Relaxed structures: La5Si3

In La5Si3, every La atom was replaced by Ca or Sr. Each began in the structure of La5Si3, and the atoms and the lattice relaxed within its symmetry.

La5Si3 (I4/mcm), unstable to distortion according to a learned potential, relaxed in LDA (CP2K):
{"group": "I4/mcm", "cell": {"a": 7.904, "c": 13.595}, "sites": [["La", "4c", 0, 0, 0], ["La", "16l", 0.18, 0.32, 0.3515], ["Si", "4a", 0, 0, 0.25], ["Si", "8h", 0.1119, 0.3881, 0]]}

Ca5Si3 (I4/mcm), relaxed in PBEsol (VASP):
{"group": "I4/mcm", "cell": {"a": 7.562, "c": 14.594}, "sites": [["Ca", "4c", 0, 0, 0], ["Ca", "16l", 0.1793, 0.3207, 0.3591], ["Si", "4a", 0, 0, 0.25], ["Si", "8h", 0.1128, 0.3872, 0]]}

Ca5Si3 (I4/mcm), relaxed in LDA (CP2K):
{"group": "I4/mcm", "cell": {"a": 7.506, "c": 14.508}, "sites": [["Ca", "4c", 0, 0, 0], ["Ca", "16l", 0.1796, 0.3204, 0.3587], ["Si", "4a", 0, 0, 0.25], ["Si", "8h", 0.1126, 0.3874, 0]]}

Sr5Si3 (I4/mcm), relaxed in PBEsol (VASP):
{"group": "I4/mcm", "cell": {"a": 7.969, "c": 15.648}, "sites": [["Si", "4a", 0, 0, 0.25], ["Si", "8h", 0.1079, 0.3921, 0], ["Sr", "4c", 0, 0, 0], ["Sr", "16l", 0.1796, 0.3204, 0.3581]]}

Ca5Si3 (I4/mcm), held on the lattice of La5Si3, relaxed in PBEsol (VASP):
{"group": "I4/mcm", "cell": {"a": 7.924, "c": 13.556}, "sites": [["Ca", "4c", 0, 0, 0], ["Ca", "16l", 0.1783, 0.3217, 0.3582], ["Si", "4a", 0, 0, 0.25], ["Si", "8h", 0.1098, 0.3902, 0]]}
